Relaxed structures: Cs2NaCrF6

One point defect at a time was put into Cs2NaCrF6: Cr vacancy; Cs vacancy. The perfect cell has 40 atoms. Its lattice was held, and the atoms relaxed.

Cs2NaCrF6 (Fm-3m), spin-polarized, relaxed in r2SCAN (our DFT code):
{"group": "Fm-3m", "cell": {"a": 8.681}, "sites": [["Cr", "4b", 0, 0, 0.5], ["Cs", "8c", 0.25, 0.25, 0.25], ["F", "24e", 0, 0, 0.2774], ["Na", "4a", 0, 0, 0]]}

Cs2NaCrF6 (Fm-3m), spin-polarized, relaxed in LDA+U (our DFT code):
{"group": "Fm-3m", "cell": {"a": 8.451}, "sites": [["Cr", "4b", 0, 0, 0.5], ["Cs", "8c", 0.25, 0.25, 0.25], ["F", "24e", 0, 0, 0.274], ["Na", "4a", 0, 0, 0]]}

Cs2NaCrF6 (Fm-3m), spin-polarized, relaxed in r2SCAN+rVV10 (our DFT code):
{"group": "Fm-3m", "cell": {"a": 8.608}, "sites": [["Cr", "4b", 0, 0, 0.5], ["Cs", "8c", 0.25, 0.25, 0.25], ["F", "24e", 0, 0, 0.276], ["Na", "4a", 0, 0, 0]]}

A neutral Cr vacancy in Cs2NaCrF6 (Fm-3m), 40-atom cell, spin-polarized, relaxed in r2SCAN (our DFT code):
{"group": "Pm-3m", "cell": {"a": 8.681}, "sites": [["Cr", "3d", 0, 0, 0.5], ["Cs", "8g", 0.2717, 0.2717, 0.2717], ["F", "6e", 0, 0, 0.2879], ["F", "6f", 0.2344, 0.5, 0.5], ["F", "12h", 0, 0.2125, 0.5], ["Na", "1a", 0, 0, 0], ["Na", "3c", 0, 0.5, 0.5]]}

A neutral Cr vacancy in Cs2NaCrF6 (Fm-3m), 40-atom cell, spin-polarized, relaxed in PBEsol (GPAW):
{"group": "Pm-3m", "cell": {"a": 8.645}, "sites": [["Cr", "3d", 0, 0, 0.5], ["Cs", "8g", 0.2728, 0.2728, 0.2728], ["F", "6e", 0, 0, 0.2851], ["F", "6f", 0.2354, 0.5, 0.5], ["F", "12h", 0, 0.2117, 0.5], ["Na", "1a", 0, 0, 0], ["Na", "3c", 0, 0.5, 0.5]]}

A neutral Cr vacancy in Cs2NaCrF6 (Fm-3m), 40-atom cell, spin-polarized, relaxed in r2SCAN+rVV10 (our DFT code):
{"group": "Pm-3m", "cell": {"a": 8.608}, "sites": [["Cr", "3d", 0, 0, 0.5], ["Cs", "8g", 0.2705, 0.2705, 0.2705], ["F", "6e", 0, 0, 0.286], ["F", "6f", 0.2361, 0.5, 0.5], ["F", "12h", 0, 0.2143, 0.5], ["Na", "1a", 0, 0, 0], ["Na", "3c", 0, 0.5, 0.5]]}

A neutral Cs vacancy in Cs2NaCrF6 (Fm-3m), 40-atom cell, spin-polarized, relaxed in r2SCAN (our DFT code):
{"group": "P-43m", "cell": {"a": 8.681}, "sites": [["Cr", "4e", 0.2493, 0.2493, 0.2493], ["Cs", "1b", 0.5, 0.5, 0.5], ["Cs", "3c", 0, 0.5, 0.5], ["Cs", "3d", 0, 0, 0.5], ["F", "12i", 0.0311, 0.2524, 0.2524], ["F", "12i", 0.25, 0.25, 0.4701], ["Na", "4e", 0.2366, 0.2366, 0.7634]]}

A neutral Cs vacancy in Cs2NaCrF6 (Fm-3m), 40-atom cell, spin-polarized, relaxed in PBEsol (GPAW):
{"group": "P-43m", "cell": {"a": 8.645}, "sites": [["Cr", "4e", 0.25, 0.25, 0.25], ["Cs", "1b", 0.5, 0.5, 0.5], ["Cs", "3c", 0, 0.5, 0.5], ["Cs", "3d", 0, 0, 0.5], ["F", "12i", 0.031, 0.2533, 0.2533], ["F", "12i", 0.2503, 0.2503, 0.4717], ["Na", "4e", 0.2374, 0.2374, 0.7626]]}

A neutral Cs vacancy in Cs2NaCrF6 (Fm-3m), 40-atom cell, spin-polarized, relaxed in LDA+U (our DFT code):
{"group": "P-43m", "cell": {"a": 8.451}, "sites": [["Cr", "4e", 0.2499, 0.2499, 0.2499], ["Cs", "1b", 0.5, 0.5, 0.5], ["Cs", "3c", 0, 0.5, 0.5], ["Cs", "3d", 0, 0, 0.5], ["F", "12i", 0.0281, 0.2534, 0.2534], ["F", "12i", 0.2508, 0.2508, 0.4745], ["Na", "4e", 0.24, 0.24, 0.76]]}

A neutral Cs vacancy in Cs2NaCrF6 (Fm-3m), 40-atom cell, spin-polarized, relaxed in r2SCAN+rVV10 (our DFT code):
{"group": "P-43m", "cell": {"a": 8.608}, "sites": [["Cr", "4e", 0.2492, 0.2492, 0.2492], ["Cs", "1b", 0.5, 0.5, 0.5], ["Cs", "3c", 0, 0.5, 0.5], ["Cs", "3d", 0, 0, 0.5], ["F", "12i", 0.0297, 0.2524, 0.2524], ["F", "12i", 0.2502, 0.2502, 0.4718], ["Na", "4e", 0.2387, 0.2387, 0.7613]]}
